Relaxed structures: HfZrTi2Si8

Biaxial strain was applied to HfZrTi2Si8 in the (001) plane. Positive strain is tensile. Indices refer to the conventional cell of the ordered crystal (Cm). The atoms and the rest of the lattice relaxed, so that the only stress is the imposed one.

HfZrTi2Si8 (Cm), +0.8% biaxial strain in the (001) plane, relaxed in PBE (VASP):
{"group": "Cm", "cell": {"a": 7.29, "b": 7.305, "c": 7.283, "beta": 104.5}, "sites": [["Hf", "2a", 0.4277, 0, 0.2112], ["Si", "2a", 0.093, 0.5, 0.8724], ["Si", "2a", 0.0934, 0, 0.8723], ["Si", "2a", 0.2529, 0.5, 0.513], ["Si", "2a", 0.2539, 0, 0.5127], ["Si", "4b", 0.0028, 0.2505, 0.5121], ["Si", "4b", 0.1492, 0.25, 0.0973], ["Ti", "4b", 0.3237, 0.2498, 0.7942], ["Zr", "2a", 0.4277, 0.5, 0.211]]}

HfZrTi2Si8 (Cm), +1.6% biaxial strain in the (001) plane, relaxed in PBE (VASP):
{"group": "Cm", "cell": {"a": 7.348, "b": 7.363, "c": 7.249, "beta": 104.69}, "sites": [["Hf", "2a", 0.0726, 0.5, 0.7897], ["Si", "2a", 0.2461, 0.5, 0.4874], ["Si", "2a", 0.2472, 0, 0.4872], ["Si", "2a", 0.4067, 0.5, 0.1279], ["Si", "2a", 0.4071, 0, 0.1277], ["Si", "4b", 0.3505, 0.25, 0.9016], ["Si", "4b", 0.4972, 0.2494, 0.4881], ["Ti", "4b", 0.1762, 0.2502, 0.2054], ["Zr", "2a", 0.0725, 0, 0.7899]]}

HfZrTi2Si8 (Cm), +2.4% biaxial strain in the (001) plane, relaxed in PBE (VASP):
{"group": "Cm", "cell": {"a": 7.406, "b": 7.421, "c": 7.212, "beta": 104.89}, "sites": [["Hf", "2a", 0.0728, 0.5, 0.7907], ["Si", "2a", 0.2461, 0.5, 0.4875], ["Si", "2a", 0.2473, 0, 0.4872], ["Si", "2a", 0.4067, 0.5, 0.1282], ["Si", "2a", 0.4072, 0, 0.128], ["Si", "4b", 0.3502, 0.25, 0.9006], ["Si", "4b", 0.4973, 0.2494, 0.4883], ["Ti", "4b", 0.1761, 0.2503, 0.2049], ["Zr", "2a", 0.0727, 0, 0.7909]]}

HfZrTi2Si8 (Cm), +2.4% biaxial strain in the (001) plane, other dimensions held, relaxed in PBE (VASP):
{"group": "Cm", "cell": {"a": 7.406, "b": 7.421, "c": 7.328, "beta": 104.64}, "sites": [["Hf", "2a", 0.0724, 0.5, 0.7889], ["Si", "2a", 0.2461, 0.5, 0.4878], ["Si", "2a", 0.2473, 0, 0.4875], ["Si", "2a", 0.4062, 0.5, 0.1263], ["Si", "2a", 0.4067, 0, 0.1261], ["Si", "4b", 0.3507, 0.2501, 0.9023], ["Si", "4b", 0.4973, 0.2494, 0.4883], ["Ti", "4b", 0.1765, 0.2502, 0.2065], ["Zr", "2a", 0.0723, 0, 0.7892]]}
